Relaxed structures: B2NP

Hydrostatic pressure was applied to B2NP. The atoms and the lattice relaxed at each pressure.

B2NP (P-6m2), at 1.5 GPa, relaxed in PBE+D3(BJ) (ABINIT):
{"group": "P-6m2", "cell": {"a": 2.903, "c": 6.354}, "sites": [["B", "1e", "2/3", "1/3", 0], ["B", "1f", "2/3", "1/3", 0.5], ["N", "1b", 0, 0, 0.5], ["P", "1c", "1/3", "2/3", 0]]}

B2NP (P-6m2), at 3 GPa, relaxed in PBE+D3(BJ) (ABINIT):
{"group": "P-6m2", "cell": {"a": 2.897, "c": 6.178}, "sites": [["B", "1e", "2/3", "1/3", 0], ["B", "1f", "2/3", "1/3", 0.5], ["N", "1b", 0, 0, 0.5], ["P", "1c", "1/3", "2/3", 0]]}

B2NP (P-6m2), at 4.5 GPa, relaxed in PBE+D3(BJ) (ABINIT):
{"group": "P-6m2", "cell": {"a": 2.891, "c": 6.04}, "sites": [["B", "1e", "2/3", "1/3", 0], ["B", "1f", "2/3", "1/3", 0.5], ["N", "1b", 0, 0, 0.5], ["P", "1c", "1/3", "2/3", 0]]}

B2NP (P-6m2), at 6 GPa, relaxed in PBE+D3(BJ) (ABINIT):
{"group": "P-6m2", "cell": {"a": 2.886, "c": 5.928}, "sites": [["B", "1e", "2/3", "1/3", 0], ["B", "1f", "2/3", "1/3", 0.5], ["N", "1b", 0, 0, 0.5], ["P", "1c", "1/3", "2/3", 0]]}
